Crystal record: SnGe2S3 (C2/m)

This crystal was derived from SnGe2Te3 (C2/m; itself made from GeTe by substitution) by replacing Te by S.

We optimised the atoms and lattice with plane-wave PBE in our DFT code, keeping the symmetry. For comparison we relaxed it with the machine-learned potential MACE-MPA-0.

Computing times, on virtual CPUs of a shared Intel Xeon (Granite Rapids) server
Method | k-points | One run
PBE (our DFT code) | 7×7×4 | 3.1 min on 2 CPUs
r2SCAN (VASP) | 7×7×4 | not given
MACE-MPA-0 | n/a | under 1 s on 1 CPU
One run is the wall time to compute the 12-atom cell from scratch, at fixed geometry with those k-points, plus any analysis of its bands, orbitals and charges, which differs between methods.

A machine-learned potential finds that this structure, once disturbed, distorts and gains at least 31 meV per atom. The formation energy's elemental references include the S8 molecule. A review of the runs doubts the band gap from PBE (our DFT code) and r2SCAN (VASP), as the k-points may have missed a band edge, or a crossing of bands.

Monoclinic, C2/m (No. 12), with a = 20.497 Å, b = 3.940 Å, c = 6.910 Å, β = 109.5°
Ge 4i (0.8299, 0, 0.009), 2b (0, 1/2, 0), 2c (0, 0, 1/2)
Sn 4i (0.3393, 0, 0.503)
S 4i (0.7486, 0, 0.220), 4i (0.0771, 0, 0.243), 4i (0.4192, 0, 0.252)

Sn has 6 S at 2.76 to 3.03 Å; Ge has 6 S at 2.56 to 2.98 Å.

Method | Band gap (eV) | Formation energy (eV/atom) | Volume per atom (Å³) | Bulk modulus (GPa)
PBE | 0.04 | −0.271 | 21.91 | n/a
MACE-MPA-0 | n/a | −0.259 | 21.93 | 54

The PBE gap is so narrow that the bands may be crossed or inverted. Local-orbital LDA in the program CP2K disagrees on the volume per atom, giving 20.05 Å³. The hybrid HSE06@PBE in the program GPAW has no result, as it needs a gap in the underlying bands, and they have none.

At 0 K, MACE-MPA-0 finds it unstable, with imaginary vibration at the zone centre (down to 82i cm⁻¹).